Relaxed structures: ZnSnO2

In ZnSnO2, every Zn atom was replaced by Mg, Cu or Ge. Each began in the structure of ZnSnO2, and the atoms and the lattice relaxed within its symmetry.

ZnSnO2 (Pmm2), unstable to distortion according to a learned potential, relaxed in rev-vdW-DF2 (VASP):
{"group": "Pmm2", "cell": {"a": 5.509, "b": 5.531, "c": 8.89}, "sites": [["O", "4i", 0.2496, 0.2461, 0.9923], ["O", "4i", 0.2515, 0.2522, 0.5235], ["Sn", "1a", 0, 0, 0.398], ["Sn", "1a", 0, 0, 0.8667], ["Sn", "1c", 0.5, 0, 0.1216], ["Sn", "1d", 0.5, 0.5, 0.3977], ["Zn", "1b", 0, 0.5, 0.0448], ["Zn", "1b", 0, 0.5, 0.5811], ["Zn", "1c", 0.5, 0, 0.5799], ["Zn", "1d", 0.5, 0.5, 0.9471]]}

MgSnO2 (Pmm2), unstable to distortion according to a learned potential, relaxed in rev-vdW-DF2 (VASP):
{"group": "Pmm2", "cell": {"a": 5.518, "b": 5.525, "c": 8.969}, "sites": [["Mg", "1b", 0, 0.5, 0.0492], ["Mg", "1b", 0, 0.5, 0.5688], ["Mg", "1c", 0.5, 0, 0.5651], ["Mg", "1d", 0.5, 0.5, 0.9595], ["O", "4i", 0.2493, 0.249, 0.9971], ["O", "4i", 0.2513, 0.2526, 0.5191], ["Sn", "1a", 0, 0, 0.3967], ["Sn", "1a", 0, 0, 0.8784], ["Sn", "1c", 0.5, 0, 0.1216], ["Sn", "1d", 0.5, 0.5, 0.3961]]}

GeSnO2 (Pmm2), unstable to distortion according to a learned potential, relaxed in rev-vdW-DF2 (VASP):
{"group": "Pmm2", "cell": {"a": 5.258, "b": 5.271, "c": 9.316}, "sites": [["Ge", "1b", 0, 0.5, 0.1013], ["Ge", "1b", 0, 0.5, 0.6179], ["Ge", "1c", 0.5, 0, 0.6177], ["Ge", "1d", 0.5, 0.5, 0.8877], ["O", "4i", 0.25, 0.259, 0.9954], ["O", "4i", 0.25, 0.2499, 0.5109], ["Sn", "1a", 0, 0, 0.3809], ["Sn", "1a", 0, 0, 0.8642], ["Sn", "1c", 0.5, 0, 0.1242], ["Sn", "1d", 0.5, 0.5, 0.3809]]}
